Crystal record: RhCuO3 (C2/m)

RhCuO3 was derived from CoCuO3 (C2/m) by replacing Co by Rh.

Structure relaxed by r2SCAN in the program VASP. Relaxed separately: the machine-learned potential CHGNet 0.3.0.

Computing times, on virtual CPUs of a shared Intel Xeon server
Method | k-points | One run
r2SCAN (VASP) | 9×9×7 | not given
TASK (VASP) | 9×9×7 | not given
HSE06 (VASP) | 5×5×4 | not given
CHGNet 0.3.0 | n/a | under 1 s on 1 CPU
PBEsol+DMFT (w2dynamics) | 8×8×8 | 18 min on 8 CPUs
One run is the wall time to compute the 10-atom cell from scratch, at fixed geometry with those k-points, plus any analysis of its bands, orbitals and charges, which differs between methods. DMFT's k-points and times are for primitive cells, which can have fewer atoms, and one run covers its bands and all the iterations of its loop.

The density of states is a broadened average over interpolated bands, and can be 20% or more from the value at the Fermi level itself. A review of the runs doubts the density of states, as the average over energy may be far from the value at the Fermi level itself, and can even change the other way.

Formation energy (eV/atom): r2SCAN gives −0.786
Volume per atom (Å³): r2SCAN gives 10.92, CHGNet 0.3.0 gives 11.36
Density of states at E_F (states/eV per atom): r2SCAN gives 0.76

It has no band gap in r2SCAN, and the states at the Fermi level are mainly Rh d, O p and Cu d. Dynamical mean-field theory (PBEsol+DMFT in w2dynamics; U = 9.4 eV and J = 0.98 eV on Cu d; U = 4.5 eV and J = 0.67 eV on Rh d; a static U of 8 eV on O p) describes the paramagnet at 600 K. Such results depend on U and J, and some true Mott insulators stay metals. The paramagnet is a Fermi liquid. It has a mass enhancement of 2.1 and no large unscreened d moment.

At 0 K, CHGNet 0.3.0 finds it unstable against strain.

The crystal is monoclinic (C2/m). Its primitive cell in JSON:
{"lattice_angstrom": [[2.6161, -4.4057, 0.0418], [2.6161, 4.4057, 0.0418], [-2.342, 0.0, 4.7013]], "species": ["O", "O", "O", "O", "O", "O", "Rh", "Rh", "Cu", "Cu"], "fractional": [[0.2552, 0.2552, 0.7602], [0.7448, 0.7448, 0.2398], [0.9018, 0.5445, 0.7791], [0.0982, 0.4555, 0.2209], [0.4555, 0.0982, 0.2209], [0.5445, 0.9018, 0.7791], [0.6688, 0.3312, 0.0], [0.3312, 0.6688, 0.0], [0.1718, 0.1718, 0.3543], [0.8282, 0.8282, 0.6457]]}